Relaxed structures: Hf5ZrN6

In Hf5ZrN6, every Hf atom was replaced by Ti or Nb. Each began in the structure of Hf5ZrN6, and the atoms and the lattice relaxed within its symmetry.

Nb5ZrN6 (P-3m1), unstable to distortion according to a learned potential, relaxed in PBE (VASP):
{"group": "P-3m1", "cell": {"a": 3.15, "c": 15.354}, "sites": [["N", "2c", 0, 0, 0.2454], ["N", "2d", "1/3", "2/3", 0.4119], ["N", "2d", "1/3", "2/3", 0.9182], ["Nb", "1a", 0, 0, 0], ["Nb", "2d", "1/3", "2/3", 0.164], ["Nb", "2d", "1/3", "2/3", 0.6705], ["Zr", "1b", 0, 0, 0.5]]}

Nb5ZrN6 (P-3m1), held on the lattice of Hf5ZrN6, relaxed in PBE (VASP):
{"group": "P-3m1", "cell": {"a": 3.214, "c": 15.754}, "sites": [["N", "2c", 0, 0, 0.245], ["N", "2d", "1/3", "2/3", 0.4121], ["N", "2d", "1/3", "2/3", 0.9183], ["Nb", "1a", 0, 0, 0], ["Nb", "2d", "1/3", "2/3", 0.1638], ["Nb", "2d", "1/3", "2/3", 0.6704], ["Zr", "1b", 0, 0, 0.5]]}
